Relaxed structures: AgNCO

In AgNCO at 8 GPa, every Ag atom was replaced by Na, Cu or Au. Each began in the structure of AgNCO, and the atoms and the lattice relaxed at 8 GPa within its symmetry.

AgNCO (Cmcm), at 8 GPa, relaxed in HSE06+D3 (VASP):
{"group": "Cmcm", "cell": {"a": 3.154, "b": 11.112, "c": 5.661}, "sites": [["Ag", "4a", 0, 0, 0], ["C", "4c", 0, 0.1448, 0.25], ["N", "4c", 0, 0.2494, 0.25], ["O", "4c", 0, 0.3604, 0.25]]}

NaNCO (Cmcm), at 8 GPa, relaxed in HSE06+D3 (VASP):
{"group": "Cmcm", "cell": {"a": 3.133, "b": 10.581, "c": 5.666}, "sites": [["C", "4c", 0, 0.1847, 0.75], ["N", "4c", 0, 0.2942, 0.75], ["Na", "4a", 0, 0, 0], ["O", "4c", 0, 0.4138, 0.75]]}

NaNCO (Cmcm), at 8 GPa, relaxed in rev-vdW-DF2 (VASP):
{"group": "Cmcm", "cell": {"a": 3.118, "b": 10.642, "c": 5.664}, "sites": [["C", "4c", 0, 0.1836, 0.75], ["N", "4c", 0, 0.2938, 0.75], ["Na", "4a", 0, 0, 0], ["O", "4c", 0, 0.4137, 0.75]]}

NaNCO (Cmcm), at 8 GPa, relaxed in r2SCAN+D3(BJ) (VASP):
{"group": "Cmcm", "cell": {"a": 3.099, "b": 10.569, "c": 5.616}, "sites": [["C", "4c", 0, 0.1844, 0.75], ["N", "4c", 0, 0.2947, 0.75], ["Na", "4a", 0, 0, 0], ["O", "4c", 0, 0.415, 0.75]]}

CuNCO (Cmcm), at 8 GPa, relaxed in HSE06+D3 (VASP):
{"group": "Cmcm", "cell": {"a": 3.266, "b": 10.195, "c": 5.072}, "sites": [["C", "4c", 0, 0.1465, 0.25], ["Cu", "4a", 0, 0, 0], ["N", "4c", 0, 0.2607, 0.25], ["O", "4c", 0, 0.383, 0.25]]}

CuNCO (Cmcm), at 8 GPa, relaxed in rev-vdW-DF2 (VASP):
{"group": "Cmcm", "cell": {"a": 3.155, "b": 10.29, "c": 5.105}, "sites": [["C", "4c", 0, 0.1423, 0.25], ["Cu", "4a", 0, 0, 0], ["N", "4c", 0, 0.2574, 0.25], ["O", "4c", 0, 0.3798, 0.25]]}

CuNCO (Cmcm), at 8 GPa, relaxed in r2SCAN+D3(BJ) (VASP):
{"group": "Cmcm", "cell": {"a": 3.128, "b": 10.195, "c": 5.084}, "sites": [["C", "4c", 0, 0.1433, 0.25], ["Cu", "4a", 0, 0, 0], ["N", "4c", 0, 0.2587, 0.25], ["O", "4c", 0, 0.382, 0.25]]}

AuNCO (Cmcm), at 8 GPa, relaxed in HSE06+D3 (VASP):
{"group": "Cmcm", "cell": {"a": 3.01, "b": 12.471, "c": 5.478}, "sites": [["Au", "4a", 0, 0, 0], ["C", "4c", 0, 0.1213, 0.25], ["N", "4c", 0, 0.2152, 0.25], ["O", "4c", 0, 0.3116, 0.25]]}

AuNCO (Cmcm), at 8 GPa, relaxed in rev-vdW-DF2 (VASP):
{"group": "Cmcm", "cell": {"a": 2.942, "b": 12.616, "c": 5.451}, "sites": [["Au", "4a", 0, 0, 0], ["C", "4c", 0, 0.1212, 0.25], ["N", "4c", 0, 0.2153, 0.25], ["O", "4c", 0, 0.3117, 0.25]]}

AuNCO (Cmcm), at 8 GPa, relaxed in r2SCAN+D3(BJ) (VASP):
{"group": "Cmcm", "cell": {"a": 2.952, "b": 12.445, "c": 5.437}, "sites": [["Au", "4a", 0, 0, 0], ["C", "4c", 0, 0.1225, 0.25], ["N", "4c", 0, 0.2173, 0.25], ["O", "4c", 0, 0.3146, 0.25]]}
